Crystal record: Cs2CdGeS2O2 (C2)

This crystal was built from K2CdGeO4 (I-4) by replacing K by Cs, then replacing 50% of the O by S in an ordered pattern.

Method
VASP relaxed the cell in HSE06, with PBE PAW potentials (O, S, Ge_d, Cd, Cs_sv), a 520 eV cutoff, Gaussian smearing of 0.02 eV, 25% exact exchange screened at 0.2 1/Å, and energies, forces and stresses corrected to twice the k-points along each axis by r2SCAN's change. A copy was also relaxed with r2SCAN (VASP) and the machine-learned potential MACE-MPA-0.

Computing times, on virtual CPUs of a shared AMD EPYC server
Method | k-points | One run
HSE06 (VASP) | 3×3×3 | 6.6 min on 16 CPUs
r2SCAN (VASP) | 5×5×5 | 6.3 min on 2 CPUs
SCAN+rVV10 (VASP) | 5×5×5 | 12 min on 1 CPU
rSCAN (VASP) | 5×5×5 | 8 min on 2 CPUs
DSH (VASP) | 3×3×3 | 4.7 min on 16 CPUs
MACE-MPA-0 | n/a | under 1 s on 1 CPU
One run is the wall time to compute the 8-atom cell from scratch, at fixed geometry with those k-points, plus any analysis of its bands, orbitals and charges, which differs between methods. One run of DSH (VASP) leaves out the run for its permittivity. Semilocal runs correct the energies, forces and stresses of HSE06 (VASP) for a coarse k-mesh, and a single run's time leaves them out.

A machine-learned potential finds that this structure, once disturbed, distorts and gains at least 32 meV per atom. The formation energy's elemental references include the S8 molecule. The HSE06 k-mesh is coarse, which can put its gap about 0.05 eV off.

Structure
data_Cs2CdGeS2O2
_symmetry_space_group_name_H-M 'C2'
_symmetry_Int_Tables_number 5
_cell_length_a 9.638
_cell_length_b 8.794
_cell_length_c 6.537
_cell_angle_alpha 90
_cell_angle_beta 130.83
_cell_angle_gamma 90
loop_
_atom_site_label
_atom_site_fract_x
_atom_site_fract_y
_atom_site_fract_z
O1 0.0883 0.3932 0.3856
S1 0.2768 0.6378 0.157
Cs1 0 0.96 0
Cs2 0 0.7261 0.5
Ge1 0 0.282 0.5
Cd1 0 0.4699 0

Properties
Band gap (eV): HSE06 gives 3.10, r2SCAN gives 2.38
Formation energy (eV/atom): HSE06 gives −1.225, r2SCAN gives −1.337, MACE-MPA-0 gives −1.195
Volume per atom (Å³): HSE06 gives 26.20, r2SCAN gives 25.96, MACE-MPA-0 gives 27.00
Harmonic-mean electron mass (m_e): HSE06 gives 0.362, r2SCAN gives 0.382

In HSE06 the gap is direct; the valence edge is mainly S p. The hybrid DSH in the program VASP disagrees on the band gap, giving 4.03 eV.

Stability
At 0 K, MACE-MPA-0 finds a vibration that is very soft or unstable.